Relaxed structures: CuAl2O4

A uniaxial stress strained CuAl2O4 along [001]. Positive strain is tensile. The atoms and the rest of the lattice relaxed, so that the only stress is the imposed one.

CuAl2O4 (Fd-3m), spin-polarized, relaxed in r2SCAN (VASP):
{"group": "Fd-3m", "origin": 2, "cell": {"a": 8.072}, "sites": [["Al", "16c", 0, 0, 0], ["Cu", "8b", 0.125, 0.125, 0.625], ["O", "32e", 0.0145, 0.0145, 0.2355]]}

CuAl2O4 (Fd-3m), -1% uniaxial strain along [001], spin-polarized, relaxed in r2SCAN (VASP) (doubtful: the cells may differ in a second way, such as a distortion that only some of them made, so their differences needn't come from the stated change):
{"group": "I4_1/amd", "origin": 2, "cell": {"a": 5.764, "c": 7.991}, "sites": [["Al", "8d", 0, 0, 0.5], ["Cu", "4a", 0, 0.25, 0.875], ["O", "16h", 0, 0.0337, 0.2595]]}

CuAl2O4 (Fd-3m), -1% uniaxial strain along [001], spin-polarized, relaxed in PBEsol (VASP):
{"group": "I4_1/amd", "origin": 2, "cell": {"a": 5.741, "c": 8.003}, "sites": [["Al", "8d", 0, 0, 0.5], ["Cu", "4a", 0, 0.25, 0.875], ["O", "16h", 0, 0.0301, 0.2624]]}

CuAl2O4 (Fd-3m), -0.5% uniaxial strain along [001], spin-polarized, relaxed in r2SCAN (VASP) (doubtful: the cells may differ in a second way, such as a distortion that only some of them made, so their differences needn't come from the stated change):
{"group": "I4_1/amd", "origin": 2, "cell": {"a": 5.755, "c": 8.031}, "sites": [["Al", "8d", 0, 0, 0.5], ["Cu", "4a", 0, 0.25, 0.875], ["O", "16h", 0, 0.0332, 0.2602]]}

CuAl2O4 (Fd-3m), +0.5% uniaxial strain along [001], spin-polarized, relaxed in r2SCAN (VASP):
{"group": "I4_1/amd", "origin": 2, "cell": {"a": 5.687, "c": 8.112}, "sites": [["Al", "8d", 0, 0, 0.5], ["Cu", "4a", 0, 0.25, 0.875], ["O", "16h", 0, 0.0273, 0.2662]]}

CuAl2O4 (Fd-3m), +0.5% uniaxial strain along [001], spin-polarized, relaxed in PBEsol (VASP):
{"group": "I4_1/amd", "origin": 2, "cell": {"a": 5.704, "c": 8.124}, "sites": [["Al", "8d", 0, 0, 0.5], ["Cu", "4a", 0, 0.25, 0.875], ["O", "16h", 0, 0.0276, 0.265]]}

CuAl2O4 (Fd-3m), +1% uniaxial strain along [001], spin-polarized, relaxed in r2SCAN (VASP):
{"group": "I4_1/amd", "origin": 2, "cell": {"a": 5.675, "c": 8.152}, "sites": [["Al", "8d", 0, 0, 0.5], ["Cu", "4a", 0, 0.25, 0.875], ["O", "16h", 0, 0.0265, 0.267]]}

CuAl2O4 (Fd-3m), +1% uniaxial strain along [001], spin-polarized, relaxed in PBEsol (VASP):
{"group": "I4_1/amd", "origin": 2, "cell": {"a": 5.692, "c": 8.165}, "sites": [["Al", "8d", 0, 0, 0.5], ["Cu", "4a", 0, 0.25, 0.875], ["O", "16h", 0, 0.0268, 0.2658]]}

CuAl2O4 (Fd-3m), +1% uniaxial strain along [001], other dimensions held, spin-polarized, relaxed in r2SCAN (VASP):
{"group": "I4_1/amd", "origin": 2, "cell": {"a": 5.707, "c": 8.152}, "sites": [["Al", "8d", 0, 0, 0.5], ["Cu", "4a", 0, 0.25, 0.875], ["O", "16h", 0, 0.0274, 0.2665]]}

CuAl2O4 (Fd-3m), +1% uniaxial strain along [001], other dimensions held, spin-polarized, relaxed in PBEsol (VASP):
{"group": "I4_1/amd", "origin": 2, "cell": {"a": 5.716, "c": 8.165}, "sites": [["Al", "8d", 0, 0, 0.5], ["Cu", "4a", 0, 0.25, 0.875], ["O", "16h", 0, 0.0275, 0.2654]]}
